Relaxed structures: SnGeO4

In SnGeO4, every Sn atom was replaced by Si, Ti or Hf. Each began in the structure of SnGeO4, and the atoms and the lattice relaxed within its symmetry.

SnGeO4 (P21212), relaxed in r2SCAN:
{"group": "P2_12_12", "cell": {"a": 4.504, "b": 5.029, "c": 5.544}, "sites": [["Ge", "2b", 0, 0.5, 0.9151], ["O", "4c", 0.2205, 0.6578, 0.6536], ["O", "4c", 0.2448, 0.1788, 0.873], ["Sn", "2a", 0, 0, 0.5945]]}

SnGeO4 (P21212), relaxed in PBEsol:
{"group": "P2_12_12", "cell": {"a": 4.516, "b": 5.043, "c": 5.56}, "sites": [["Ge", "2b", 0, 0.5, 0.9159], ["O", "4c", 0.2215, 0.6587, 0.655], ["O", "4c", 0.2454, 0.18, 0.8713], ["Sn", "2a", 0, 0, 0.5937]]}

SiGeO4 (P21212), relaxed in r2SCAN:
{"group": "P2_12_12", "cell": {"a": 4.185, "b": 4.628, "c": 5.187}, "sites": [["Ge", "2b", 0, 0.5, 0.9024], ["O", "4c", 0.2258, 0.1627, 0.856], ["O", "4c", 0.2384, 0.6765, 0.6252], ["Si", "2a", 0, 0, 0.5927]]}

TiGeO4 (P21212), relaxed in r2SCAN:
{"group": "P2_12_12", "cell": {"a": 4.441, "b": 4.817, "c": 5.426}, "sites": [["Ge", "2b", 0, 0.5, 0.9197], ["O", "4c", 0.222, 0.6663, 0.6437], ["O", "4c", 0.237, 0.175, 0.8665], ["Ti", "2a", 0, 0, 0.5793]]}

TiGeO4 (P21212), relaxed in PBEsol:
{"group": "P2_12_12", "cell": {"a": 4.451, "b": 4.814, "c": 5.425}, "sites": [["Ge", "2b", 0, 0.5, 0.9213], ["O", "4c", 0.2218, 0.6682, 0.644], ["O", "4c", 0.237, 0.175, 0.8635], ["Ti", "2a", 0, 0, 0.5764]]}

HfGeO4 (P21212), relaxed in r2SCAN (doubtful: two programs disagree under PBEsol):
{"group": "P2_12_12", "cell": {"a": 4.623, "b": 5.025, "c": 5.519}, "sites": [["Ge", "2b", 0, 0.5, 0.9251], ["Hf", "2a", 0, 0, 0.5774], ["O", "4c", 0.2111, 0.6577, 0.6595], ["O", "4c", 0.2481, 0.1773, 0.8681]]}

HfGeO4 (P21212), relaxed in PBEsol (doubtful: two programs disagree under PBEsol):
{"group": "P2_12_12", "cell": {"a": 4.648, "b": 5.014, "c": 5.502}, "sites": [["Ge", "2b", 0, 0.5, 0.928], ["Hf", "2a", 0, 0, 0.5717], ["O", "4c", 0.2102, 0.6604, 0.6611], ["O", "4c", 0.2482, 0.1786, 0.8639]]}

TiGeO4 (P21212), held on the lattice of SnGeO4, relaxed in r2SCAN:
{"group": "P2_12_12", "cell": {"a": 4.504, "b": 5.029, "c": 5.544}, "sites": [["Ge", "2b", 0, 0.5, 0.914], ["O", "4c", 0.2177, 0.666, 0.6381], ["O", "4c", 0.2337, 0.1726, 0.871], ["Ti", "2a", 0, 0, 0.5874]]}

TiGeO4 (P21212), held on the lattice of SnGeO4, relaxed in PBEsol:
{"group": "P2_12_12", "cell": {"a": 4.516, "b": 5.043, "c": 5.56}, "sites": [["Ge", "2b", 0, 0.5, 0.9142], ["O", "4c", 0.2173, 0.6677, 0.6371], ["O", "4c", 0.233, 0.1723, 0.869], ["Ti", "2a", 0, 0, 0.5867]]}
